Relaxed structures: Nb2O5

One point defect at a time was put into Nb2O5: O vacancy (next to 3 Nb); O vacancy (next to 2 Nb); Nb vacancy. The perfect cell has 28 atoms. Its lattice was held, and the atoms relaxed.

Nb2O5 (C2/c), relaxed in PBE (VASP):
{"group": "C2/c", "cell": {"a": 12.879, "b": 4.941, "c": 5.636, "beta": 103.7}, "sites": [["Nb", "8f", 0.1412, 0.2429, 0.2549], ["O", "4e", 0, 0.1132, 0.25], ["O", "8f", 0.112, 0.4493, 0.9828], ["O", "8f", 0.205, 0.0674, 0.6285]]}

A neutral O vacancy (next to 3 Nb) in Nb2O5 (C2/c), 28-atom cell, relaxed in PBE (VASP):
27
Lattice="-6.4394 2.4705 -0.0408 1.3699 4.9409 -5.4669 1.3699 -4.9409 -5.4669" pbc="T T T"
Nb 0.617 1.132 -9.662
O -4.005 2.944 -9.676
O -0.413 -0.339 -8.904
O -2.939 0.236 -8.319
O 0.536 2.23 -8.213
O -1.938 2.776 -7.56
Nb -0.073 -1.187 -6.88
Nb -0.065 3.716 -6.906
Nb -2.888 1.237 -6.82
O -4.711 1.891 -6.816
O -1.073 0.349 -6.196
O -1.105 5.22 -6.24
O -3.543 -0.316 -5.593
O -3.601 4.79 -5.517
O -0.195 -2.239 -5.4
O -0.09 2.701 -5.407
O -2.607 2.148 -4.787
O 1.029 0.551 -4.109
Nb -0.782 1.212 -4.143
Nb -3.614 3.673 -4.091
Nb -3.69 -1.13 -3.973
O -1.763 -0.319 -3.464
O -4.301 0.26 -2.831
O -0.777 2.236 -2.647
O -3.302 2.825 -2.048
O -6.078 1.924 -1.397
Nb -4.262 1.342 -1.296

A neutral O vacancy (next to 2 Nb) in Nb2O5 (C2/c), 28-atom cell, spin-polarized, relaxed in PBE (VASP):
27
Lattice="-6.4394 2.4705 -0.0408 1.3699 4.9409 -5.4669 1.3699 -4.9409 -5.4669" pbc="T T T"
O -4.022 2.99 -9.662
Nb 0.637 1.219 -9.634
O -0.427 -0.294 -8.925
O -2.943 0.264 -8.317
O 0.691 2.247 -8.089
O -1.913 2.774 -7.525
Nb -0.117 -1.156 -6.889
Nb -0.234 3.541 -6.944
O 1.678 -0.508 -6.812
Nb -3.003 1.193 -6.76
O -1.103 0.359 -6.169
O -1.038 5.265 -6.184
O -3.643 -0.284 -5.629
O -3.646 4.769 -5.608
O -0.112 -2.213 -5.388
O -0.053 2.744 -5.345
O -2.593 -2.794 -4.777
O -2.612 2.175 -4.802
Nb -3.588 -1.31 -4.096
Nb -0.788 1.21 -4.127
O -5.425 3.047 -4.085
Nb -3.606 3.732 -4.108
O -1.788 -0.322 -3.457
O -4.314 0.249 -2.885
O -0.811 2.234 -2.63
O -3.328 2.834 -2.059
Nb -4.037 1.178 -1.37

A neutral Nb vacancy in Nb2O5 (C2/c), 28-atom cell, spin-polarized, relaxed in PBE (VASP):
27
Lattice="-6.4394 2.4705 -0.0408 1.3699 4.9409 -5.4669 1.3699 -4.9409 -5.4669" pbc="T T T"
O -3.756 2.68 -9.673
O -0.563 -0.438 -8.833
O -2.787 0.215 -8.356
O 0.273 2.351 -8.239
O -1.84 2.818 -7.53
Nb -2.88 1.274 -6.855
O -4.646 1.933 -6.948
Nb -0.051 -1.253 -6.836
Nb -0.051 3.843 -6.808
O -1.083 0.316 -6.143
O -3.621 -0.136 -5.621
O -3.667 4.62 -5.619
O 0.015 -2.199 -5.375
O -0.037 2.665 -5.393
O -2.939 -2.685 -4.87
O -2.558 2.122 -4.827
Nb -0.692 1.185 -4.183
O -5.406 2.948 -4.09
Nb -3.564 3.614 -4.132
Nb -3.711 -0.993 -3.977
O -1.758 -0.354 -3.431
O -4.448 0.263 -2.814
O -0.757 2.252 -2.698
O -3.282 2.752 -2.006
O 0.355 -0.553 -1.423
Nb -4.192 1.347 -1.104
O -2.543 0.33 -0.833
